Crystal record: Mg2Pb2P3As (C2)

Mg2Pb2P3As was derived from Mg2Sn2P3As (C2) by replacing Sn by Pb.

Our DFT code relaxed the cell in HSE06, with our DFT code's soft PAW datasets, plane waves to 420 eV, Gaussian smearing of 0.02 eV, and energies, forces and stresses corrected to twice the k-points along each axis by r2SCAN's change. A copy was also relaxed with r2SCAN (our DFT code) and the machine-learned potential PET-MAD-S 1.6.

Computing times, on virtual CPUs of a shared AMD EPYC server
Method | k-points | One run
HSE06 (our DFT code) | 4×4×4 | 1.8 min on 2 CPUs
r2SCAN (our DFT code) | 5×5×5 | 93 s on 1 CPU
GLLB-SC (GPAW) | 5×5×5 | not given
MN15-L (VASP) | 5×5×5 | not given
SCAN0 (VASP) | 3×3×3 | not given
PET-MAD-S 1.6 | n/a | under 1 s on 1 CPU
One run is the wall time to compute the 8-atom cell from scratch, at fixed geometry with those k-points, plus any analysis of its bands, orbitals and charges, which differs between methods. Semilocal runs correct the energies, forces and stresses of HSE06 (our DFT code) and SCAN0 (VASP) for a coarse k-mesh, and a single run's time leaves them out.

Spin-orbit coupling is left out of the properties listed below, though the crystal holds Pb. The formation energy's elemental references include orthorhombic P.

Monoclinic, C2 (No. 5), with a = 13.373 Å, b = 5.984 Å, c = 6.031 Å, β = 116.7°
Mg 4c (0.3703, 0.499, 0.130)
P 2b (0, 0.233, 1/2), 4c (0.2496, 0.240, 0.245)
As 2a (0, 0.759, 0)
Pb 4c (0.1252, 0.489, 0.378)

Mg has 1 As at 2.63 and 3 P at 2.54 to 2.55 Å.

Property | HSE06 | r2SCAN | PET-MAD-S 1.6
Band gap (eV) | 0.92 | 0.59 | n/a
Formation energy (eV/atom) | −0.188 | −0.234 | −0.221
Volume per atom (Å³) | 26.95 | 27.13 | 27.24
Bulk modulus (GPa) | 53 | 52 | 53
Harmonic-mean electron mass (m_e) | n/a | 0.079 | n/a
Harmonic-mean hole mass (m_e) | n/a | 0.18 | n/a

In HSE06 the gap is direct. SCAN0 typically makes a semiconductor's gap 0.7 eV too wide. The hybrid SCAN0 in the program VASP disagrees on the band gap, giving 1.75 eV. PBEsol in our DFT code disagrees on the band gap, giving 0.25 eV.

At 0 K, PBEsol in our DFT code finds no imaginary vibration at the zone centre.